Relaxed structures: Ni2PdS4

Hydrostatic pressure was applied to Ni2PdS4. The atoms and the lattice relaxed at each pressure.

Ni2PdS4 (Cmmm), relaxed in MS1 (VASP):
{"group": "Cmmm", "cell": {"a": 6.709, "b": 9.595, "c": 3.431}, "sites": [["Ni", "4f", 0.25, 0.25, 0.5], ["Pd", "2a", 0, 0, 0], ["S", "4h", 0.2409, 0, 0.5], ["S", "4i", 0, 0.2444, 0]]}

Ni2PdS4 (Cmmm), relaxed in HSE06 (our DFT code):
{"group": "Cmmm", "cell": {"a": 6.695, "b": 9.53, "c": 3.404}, "sites": [["Ni", "4f", 0.25, 0.25, 0.5], ["Pd", "2a", 0, 0, 0], ["S", "4h", 0.2413, 0, 0.5], ["S", "4i", 0, 0.2453, 0]]}

Ni2PdS4 (Cmmm), relaxed in optB88-vdW (CP2K):
{"group": "Cmmm", "cell": {"a": 6.708, "b": 9.633, "c": 3.465}, "sites": [["Ni", "4f", 0.25, 0.25, 0.5], ["Pd", "2a", 0, 0, 0], ["S", "4h", 0.248, 0, 0.5], ["S", "4i", 0, 0.2479, 0]]}

Ni2PdS4 (Cmmm), at 3 GPa, relaxed in r2SCAN (our DFT code):
{"group": "Cmmm", "cell": {"a": 6.592, "b": 9.446, "c": 3.402}, "sites": [["Ni", "4f", 0.25, 0.25, 0.5], ["Pd", "2a", 0, 0, 0], ["S", "4h", 0.2489, 0, 0.5], ["S", "4i", 0, 0.2488, 0]]}

Ni2PdS4 (Cmmm), at 3 GPa, relaxed in PBEsol (our DFT code):
{"group": "Cmmm", "cell": {"a": 6.418, "b": 9.317, "c": 3.395}, "sites": [["Ni", "4f", 0.25, 0.25, 0.5], ["Pd", "2a", 0, 0, 0], ["S", "4h", 0.2455, 0.5, 0.5], ["S", "4i", 0, 0.2513, 0]]}

Ni2PdS4 (Cmmm), at 3 GPa, relaxed in HSE06 (our DFT code):
{"group": "Cmmm", "cell": {"a": 6.596, "b": 9.428, "c": 3.38}, "sites": [["Ni", "4f", 0.25, 0.25, 0.5], ["Pd", "2a", 0, 0, 0], ["S", "4h", 0.2459, 0, 0.5], ["S", "4i", 0, 0.2474, 0]]}

Ni2PdS4 (Cmmm), at 3 GPa, relaxed in optB88-vdW (CP2K):
{"group": "Cmmm", "cell": {"a": 6.616, "b": 9.525, "c": 3.437}, "sites": [["Ni", "4f", 0.25, 0.25, 0.5], ["Pd", "2a", 0, 0, 0], ["S", "4h", 0.2475, 0.5, 0.5], ["S", "4i", 0, 0.2502, 0]]}

Ni2PdS4 (Cmmm), at 6 GPa, relaxed in r2SCAN (our DFT code):
{"group": "Cmmm", "cell": {"a": 6.516, "b": 9.36, "c": 3.378}, "sites": [["Ni", "4f", 0.25, 0.25, 0.5], ["Pd", "2a", 0, 0, 0], ["S", "4h", 0.2473, 0.5, 0.5], ["S", "4i", 0, 0.2507, 0]]}

Ni2PdS4 (Cmmm), at 6 GPa, relaxed in PBEsol (our DFT code):
{"group": "Cmmm", "cell": {"a": 6.298, "b": 9.223, "c": 3.393}, "sites": [["Ni", "4f", 0.25, 0.25, 0.5], ["Pd", "2a", 0, 0, 0], ["S", "4h", 0.2403, 0.5, 0.5], ["S", "4i", 0, 0.2538, 0]]}

Ni2PdS4 (Cmmm), at 6 GPa, relaxed in HSE06 (our DFT code):
{"group": "Cmmm", "cell": {"a": 6.515, "b": 9.335, "c": 3.359}, "sites": [["Ni", "4f", 0.25, 0.25, 0.5], ["Pd", "2a", 0, 0, 0], ["S", "4h", 0.25, 0, 0.5], ["S", "4i", 0, 0.2495, 0]]}

Ni2PdS4 (Cmmm), at 6 GPa, relaxed in optB88-vdW (CP2K):
{"group": "Cmmm", "cell": {"a": 6.534, "b": 9.427, "c": 3.415}, "sites": [["Ni", "4f", 0.25, 0.25, 0.5], ["Pd", "2a", 0, 0, 0], ["S", "4h", 0.2437, 0.5, 0.5], ["S", "4i", 0, 0.2524, 0]]}

Ni2PdS4 (Cmmm), at 12 GPa, relaxed in r2SCAN (our DFT code):
{"group": "Cmmm", "cell": {"a": 6.39, "b": 9.21, "c": 3.34}, "sites": [["Ni", "4f", 0.25, 0.25, 0.5], ["Pd", "2a", 0, 0, 0], ["S", "4h", 0.241, 0.5, 0.5], ["S", "4i", 0, 0.254, 0]]}

Ni2PdS4 (Cmmm), at 12 GPa, relaxed in PBEsol (our DFT code):
{"group": "Cmmm", "cell": {"a": 6.136, "b": 9.075, "c": 3.378}, "sites": [["Ni", "4f", 0.25, 0.25, 0.5], ["Pd", "2a", 0, 0, 0], ["S", "4h", 0.2329, 0.5, 0.5], ["S", "4i", 0, 0.2576, 0]]}

Ni2PdS4 (Cmmm), at 12 GPa, relaxed in MS1 (VASP):
{"group": "Cmmm", "cell": {"a": 6.413, "b": 9.229, "c": 3.336}, "sites": [["Ni", "4f", 0.25, 0.25, 0.5], ["Pd", "2a", 0, 0, 0], ["S", "4h", 0.2446, 0.5, 0.5], ["S", "4i", 0, 0.2522, 0]]}

Ni2PdS4 (Cmmm), at 12 GPa, relaxed in HSE06 (our DFT code):
{"group": "Cmmm", "cell": {"a": 6.387, "b": 9.175, "c": 3.321}, "sites": [["Ni", "4f", 0.25, 0.25, 0.5], ["Pd", "2a", 0, 0, 0], ["S", "4h", 0.2433, 0.5, 0.5], ["S", "4i", 0, 0.2533, 0]]}

Ni2PdS4 (Cmmm), at 12 GPa, relaxed in optB88-vdW (CP2K):
{"group": "Cmmm", "cell": {"a": 6.403, "b": 9.265, "c": 3.376}, "sites": [["Ni", "4f", 0.25, 0.25, 0.5], ["Pd", "2a", 0, 0, 0], ["S", "4h", 0.2374, 0.5, 0.5], ["S", "4i", 0, 0.256, 0]]}
